Computed properties of LaC8 (P6/mmm)

The starting structure is a calculated one from the Open Quantum Materials Database.

How was it computed?
Structure relaxed by r2SCAN in our DFT code. Relaxed separately: PBEsol (VASP) and the machine-learned potential PET-OMAD-S.

Computing times, on virtual CPUs of a shared AMD EPYC server
Method | k-points | One run
r2SCAN (our DFT code) | 7×7×6 | 14 s on 1 CPU
r2SCAN (VASP) | 7×7×6 | not given
PBEsol (VASP) | 7×7×6 | not given
TM (VASP) | 7×7×6 | not given
r2SCAN+SOC (our DFT code) | 7×7×6 | 27 s on 1 CPU
HSE06 (our DFT code) | 7×7×6 | 45 s on 2 CPUs
HSEsol (our DFT code) | 7×7×6 | 42 s on 2 CPUs
PET-OMAD-S | n/a | under 1 s on 1 CPU
One run is the wall time to compute the 9-atom cell from scratch, at fixed geometry with those k-points, plus any analysis of its bands, orbitals and charges, which differs between methods.

The formation energy's elemental references include diamond-cubic C. The density of states is a broadened average over interpolated bands, and can be 20% or more from the value at the Fermi level itself.

Where are the atoms?
data_LaC8
_symmetry_space_group_name_H-M 'P6/mmm'
_symmetry_Int_Tables_number 191
_cell_length_a 4.983
_cell_length_b 4.983
_cell_length_c 4.732
_cell_angle_alpha 90
_cell_angle_beta 90
_cell_angle_gamma 120
loop_
_atom_site_label
_atom_site_fract_x
_atom_site_fract_y
_atom_site_fract_z
C1 0.3333 0.6667 0.5
C2 0.1676 0.3351 0.5
La1 0 0 0

What does the calculation predict?
Property | r2SCAN | PBEsol | PET-OMAD-S
Formation energy (eV/atom) | −0.176 | −0.107 | −0.025
Volume per atom (Å³) | 11.31 | 11.16 | 11.18
Bulk modulus (GPa) | n/a | 184 | n/a
Density of states at E_F (states/eV per atom) | 0.19 | 0.19 | n/a
Shear modulus (GPa) | n/a | 103 | n/a
Highest phonon at Γ (cm⁻¹) | n/a | 1516 | 1438

It has no band gap in r2SCAN, and the states at the Fermi level are mainly C p and La d. It has none in HSE06 or HSEsol either.

What is known of its stability?
At 0 K, PBEsol finds no imaginary vibration at the zone centre, though PET-OMAD-S finds it unstable against strain.